Relaxed structures from a DFT study of Pb on Zr's site in ZrO2 (Pca21)

They can include metastable forms and reference structures, such as a clean host or a free molecule. Learned potentials proposed many of the starting structures, and made any amorphous part.

A periodic cell (O64PbZr31, charge -1, net moment 1 μB), relaxed in DD-RSH-CAM:
96
Lattice="10.5722 0 0 5.2861 -10.1442 0 5.2861 0 -10.1948" pbc="T T T"
Zr 16.016 -8.946 -10.182
Zr 13.406 -6.242 -10.188
Zr 18.658 -6.238 -10.193
Zr 16.029 -3.875 -10.173
Zr 8.089 -1.172 -10.19
Zr 13.355 -1.211 -10.175
Pb 10.71 -8.876 -10.136
O 14.681 -9.986 -8.913
O 12.027 -5.237 -8.924
O 17.318 -5.23 -8.901
O 9.377 -4.902 -8.919
O 14.686 -4.923 -8.912
O 12.005 -0.17 -8.921
O 19.866 -10.06 -8.845
O 6.795 -0.218 -8.827
O 16.606 -7.925 -8.4
O 8.68 -7.302 -8.414
O 13.969 -7.305 -8.418
O 6.015 -2.865 -8.385
O 11.31 -2.855 -8.412
O 13.956 -2.272 -8.404
O 8.676 -2.234 -8.401
O 11.356 -7.897 -8.185
Zr 13.073 -8.955 -7.602
Zr 18.34 -8.966 -7.647
Zr 15.707 -6.268 -7.635
Zr 10.396 -6.241 -7.61
Zr 7.771 -3.874 -7.636
Zr 13.052 -3.892 -7.634
Zr 5.135 -1.198 -7.616
Zr 10.409 -1.198 -7.649
O 14.415 -10 -6.359
O 6.468 -5.228 -6.362
O 9.107 -4.913 -6.359
O 14.4 -4.922 -6.371
O 11.765 -0.159 -6.384
O 9.121 -9.975 -6.338
O 11.757 -5.227 -6.35
O 6.471 -0.164 -6.325
O 7.215 -7.923 -5.861
O 15.139 -7.295 -5.866
O 7.204 -2.846 -5.859
O 12.492 -2.849 -5.852
O 9.852 -2.227 -5.862
O 12.531 -7.958 -5.764
O 9.855 -7.274 -5.824
O 4.559 -2.222 -5.85
Zr 16.035 -8.956 -5.094
Zr 10.743 -8.946 -5.078
Zr 8.101 -6.273 -5.077
Zr 13.39 -6.266 -5.071
Zr 5.46 -3.877 -5.092
Zr 10.738 -3.869 -5.073
Zr 8.1 -1.194 -5.078
Zr 13.383 -1.186 -5.084
O 12.04 -0.135 -3.858
O 9.401 -9.989 -3.807
O 14.693 -9.984 -3.829
O 6.764 -5.212 -3.826
O 12.045 -5.221 -3.809
O 9.402 -4.914 -3.816
O 14.686 -4.906 -3.831
O 6.754 -0.165 -3.8
O 6.025 -7.908 -3.323
O 11.3 -7.926 -3.287
O 8.681 -7.29 -3.317
O 13.955 -7.287 -3.304
O 6.015 -2.842 -3.315
O 11.302 -2.843 -3.302
O 3.37 -2.207 -3.3
O 8.668 -2.24 -3.336
Zr 5.137 -6.242 -2.559
Zr 7.779 -8.958 -2.543
Zr 13.05 -8.957 -2.54
Zr 10.423 -6.261 -2.537
Zr 7.771 -3.873 -2.541
Zr 13.053 -3.858 -2.526
Zr 5.134 -1.18 -2.527
Zr 10.413 -1.18 -2.519
O 14.291 -10.112 -1.349
O 9.137 -9.954 -1.26
O 6.473 -5.194 -1.285
O 11.769 -5.228 -1.264
O 9.123 -4.901 -1.275
O 3.827 -4.835 -1.277
O 1.295 -0.261 -1.333
O 6.436 -0.141 -1.261
O 7.298 -7.848 -0.835
O 4.521 -7.111 -0.799
O 7.188 -2.846 -0.776
O 4.56 -2.197 -0.751
O 12.518 -7.935 -0.746
O 9.899 -7.256 -0.749
O 1.925 -2.874 -0.722
O 9.853 -2.236 -0.749
Zr 5.436 -3.877 0.001

A periodic cell (O64PbZr31, charge -2), relaxed in DD-RSH-CAM:
96
Lattice="10.5722 0 0 5.2861 -10.1442 0 5.2861 0 -10.1948" pbc="T T T"
Zr 16.01 -8.941 -10.183
Zr 16.032 -3.875 -10.163
Zr 13.344 -1.22 -10.157
Pb 10.663 -8.855 -10.143
O 14.671 -9.985 -8.914
O 12.021 -5.246 -8.932
O 17.315 -5.234 -8.896
O 9.37 -4.904 -8.926
O 14.691 -4.94 -8.915
O 11.969 -0.183 -8.929
O 19.779 -10.136 -8.768
O 6.816 -0.271 -8.779
O 16.611 -7.934 -8.395
O 8.697 -7.323 -8.433
O 13.977 -7.321 -8.433
O 6.01 -2.878 -8.372
O 11.31 -2.862 -8.411
O 8.685 -2.252 -8.4
O 13.966 -2.338 -8.419
O 11.389 -7.882 -8.062
Zr 18.337 -8.987 -7.653
Zr 10.398 -1.201 -7.66
Zr 13.061 -8.965 -7.593
Zr 15.707 -6.277 -7.643
Zr 10.39 -6.249 -7.604
Zr 7.767 -3.877 -7.64
Zr 13.047 -3.913 -7.636
Zr 5.129 -1.2 -7.609
O 14.418 -10.009 -6.356
O 6.465 -5.231 -6.363
O 9.103 -4.912 -6.359
O 14.4 -4.928 -6.379
O 11.766 -0.166 -6.398
O 9.123 -9.963 -6.302
O 11.754 -5.235 -6.344
O 6.463 -0.169 -6.302
O 7.218 -7.922 -5.868
O 15.14 -7.296 -5.874
O 7.205 -2.844 -5.86
O 9.853 -2.23 -5.864
O 9.858 -7.264 -5.81
O 12.495 -2.855 -5.847
O 4.554 -2.226 -5.848
O 12.553 -7.983 -5.706
Zr 16.039 -8.957 -5.102
Zr 10.742 -8.941 -5.07
Zr 8.101 -6.278 -5.076
Zr 13.389 -6.27 -5.07
Zr 5.461 -3.876 -5.098
Zr 10.736 -3.869 -5.075
Zr 8.101 -1.192 -5.073
Zr 13.382 -1.184 -5.079
O 12.038 -0.119 -3.889
O 9.408 -9.992 -3.795
O 14.699 -9.978 -3.829
O 6.774 -5.195 -3.836
O 12.041 -5.221 -3.807
O 9.405 -4.91 -3.818
O 14.68 -4.897 -3.845
O 6.758 -0.168 -3.788
O 6.026 -7.898 -3.34
O 11.297 -7.929 -3.27
O 8.699 -7.292 -3.339
O 13.951 -7.282 -3.314
O 6.01 -2.835 -3.32
O 11.295 -2.838 -3.306
O 3.366 -2.197 -3.295
O 8.669 -2.247 -3.349
Zr 5.129 -6.226 -2.566
Zr 7.784 -8.959 -2.545
Zr 13.048 -8.954 -2.539
Zr 10.424 -6.257 -2.54
Zr 7.769 -3.869 -2.545
Zr 13.044 -3.844 -2.527
Zr 5.138 -1.171 -2.516
Zr 10.418 -1.176 -2.51
O 1.376 -0.339 -1.396
O 8.963 -0.025 -1.377
O 9.154 -9.923 -1.252
O 6.471 -5.17 -1.296
O 11.776 -5.226 -1.268
O 9.126 -4.891 -1.282
O 3.827 -4.736 -1.283
O 6.426 -0.128 -1.259
O 7.356 -7.796 -0.909
O 4.474 -6.991 -0.862
O 7.181 -2.84 -0.784
O 12.536 -7.944 -0.739
O 9.933 -7.231 -0.742
O 1.922 -2.885 -0.699
O 4.568 -2.165 -0.737
O 9.861 -2.238 -0.743
Zr 8.127 -6.239 -0.004
Zr 13.382 -6.216 -0.022
Zr 5.424 -3.87 -0.006
Zr 2.795 -1.16 0

A periodic cell (O64PbZr31, charge +1, net moment 1 μB), relaxed in DD-RSH-CAM:
96
Lattice="10.5722 0 0 5.2861 -10.1442 0 5.2861 0 -10.1948" pbc="T T T"
Zr 13.397 -6.237 -10.16
Zr 10.765 -3.864 -10.19
Zr 16.022 -3.872 -10.177
Zr 8.079 -1.218 -10.159
Zr 13.355 -1.201 -10.184
Zr 15.941 -9.02 -10.138
Pb 10.762 -8.908 -10.133
Zr 18.72 -6.11 -10.122
O 14.673 -10.017 -8.886
O 19.943 -9.986 -8.923
O 12.057 -5.218 -8.909
O 17.327 -5.199 -8.883
O 9.402 -4.897 -8.908
O 14.698 -4.919 -8.903
O 6.771 -0.169 -8.869
O 12.033 -0.144 -8.921
O 16.592 -7.927 -8.405
O 8.66 -7.279 -8.419
O 13.971 -7.318 -8.43
O 6.018 -2.837 -8.411
O 11.321 -2.845 -8.412
O 8.662 -2.231 -8.386
O 13.948 -2.213 -8.405
O 11.328 -7.893 -8.307
Zr 13.076 -8.952 -7.593
Zr 18.332 -8.934 -7.627
Zr 15.703 -6.276 -7.618
Zr 10.409 -6.247 -7.594
Zr 7.757 -3.858 -7.594
Zr 13.066 -3.869 -7.615
Zr 5.127 -1.197 -7.623
Zr 10.422 -1.216 -7.61
O 9.11 -9.984 -6.364
O 14.404 -10.005 -6.351
O 11.751 -5.223 -6.35
O 9.101 -4.92 -6.354
O 14.392 -4.922 -6.353
O 6.463 -0.161 -6.354
O 11.755 -0.155 -6.364
O 6.456 -5.228 -6.345
O 7.192 -7.916 -5.86
O 15.119 -7.311 -5.871
O 7.179 -2.851 -5.85
O 12.473 -2.843 -5.853
O 4.545 -2.229 -5.861
O 9.831 -2.241 -5.861
O 12.49 -7.939 -5.822
O 9.839 -7.29 -5.841
Zr 10.722 -8.958 -5.087
Zr 16.025 -8.955 -5.087
Zr 8.087 -6.266 -5.071
Zr 13.38 -6.271 -5.077
Zr 5.432 -3.882 -5.071
Zr 10.732 -3.883 -5.069
Zr 8.091 -1.209 -5.091
Zr 13.375 -1.191 -5.085
O 9.391 -9.992 -3.805
O 14.666 -9.991 -3.822
O 6.743 -5.233 -3.809
O 12.031 -5.232 -3.805
O 9.386 -4.917 -3.814
O 14.672 -4.931 -3.808
O 6.737 -0.185 -3.833
O 12.028 -0.165 -3.815
O 6.029 -7.919 -3.318
O 11.324 -7.929 -3.289
O 8.677 -7.305 -3.306
O 13.967 -7.313 -3.327
O 6.014 -2.859 -3.299
O 11.301 -2.858 -3.294
O 3.375 -2.231 -3.312
O 8.659 -2.235 -3.322
Zr 13.072 -9.008 -2.642
Zr 7.766 -8.962 -2.548
Zr 5.143 -6.265 -2.548
Zr 10.416 -6.265 -2.549
Zr 7.772 -3.891 -2.541
Zr 13.056 -3.875 -2.542
Zr 5.116 -1.204 -2.521
Zr 10.396 -1.206 -2.53
O 14.289 -10.023 -1.307
O 6.481 -5.229 -1.265
O 3.868 -4.872 -1.263
O 9.137 -4.928 -1.26
O 1.165 -0.164 -1.271
O 6.426 -0.115 -1.274
O 9.075 -10.001 -1.246
O 11.798 -5.268 -1.244
O 7.246 -7.878 -0.788
O 12.481 -7.874 -0.765
O 4.483 -7.268 -0.771
O 9.936 -7.316 -0.767
O 1.914 -2.869 -0.757
O 7.194 -2.847 -0.78
O 9.837 -2.225 -0.76
O 4.561 -2.21 -0.739
